Crystal record: Ga5SiTe4 (I4/m)

Ga5SiTe4 was derived from Sc5SiTe4 (I4/m) by replacing Sc by Ga.

How was it computed?
The geometry is from r2SCAN (our DFT code, 500 eV cutoff) under symmetry constraints. Values from PBEsol (our DFT code) and the machine-learned potential PET-OMat-S follow a separate relaxation.

Computing times, on virtual CPUs of a shared AMD EPYC server
Method | k-points | One run
r2SCAN (our DFT code) | 7×7×7 | 1.7 min on 1 CPU
r2SCAN (VASP) | 7×7×7 | not given
PBEsol (our DFT code) | 7×7×7 | 64 s on 1 CPU
r2SCAN+SOC (our DFT code) | 7×7×7 | 56 s on 4 CPUs
HSE06 (our DFT code) | 7×7×7 | 53 s on 16 CPUs
PET-OMat-S | n/a | under 1 s on 1 CPU
One run is the wall time to compute the 10-atom cell from scratch, at fixed geometry with those k-points, plus any analysis of its bands, orbitals and charges, which differs between methods.

A machine-learned potential finds that this structure, once disturbed, distorts and gains at least 18 meV per atom. The density of states is a broadened average over interpolated bands, and can be 20% or more from the value at the Fermi level itself.

Where are the atoms?
The crystal is tetragonal (I4/m). Its primitive cell in fractional coordinates:
a, b, c = 7.649, 7.649, 7.649 Å; α, β, γ = 96.22°, 96.22°, 141.56°
Si 0.5 0.5 0
Ga 0 0 0
Ga 0.2992 0.3573 0.6565
Ga 0.7008 0.6427 0.3435
Ga 0.6427 0.2992 0.9419
Ga 0.3573 0.7008 0.0581
Te 0.0926 0.6934 0.786
Te 0.9074 0.3066 0.214
Te 0.3066 0.0926 0.3992
Te 0.6934 0.9074 0.6008

What is known of its stability?
At 0 K, PBEsol finds a vibration that is very soft or unstable.

What does the calculation predict?
Property | r2SCAN | PBEsol | PET-OMat-S
Formation energy (eV/atom) | −0.115 | −0.096 | −0.122
Volume per atom (Å³) | 26.27 | 24.58 | 27.32
Bulk modulus (GPa) | n/a | n/a | 24
Density of states at E_F (states/eV per atom) | 0.26 | 0.27 | n/a
Highest phonon at Γ (cm⁻¹) | n/a | 325 | 351

It has no band gap in r2SCAN, and the states at the Fermi level are mainly Ga p, Te p and Ga s. It has none in HSE06 either.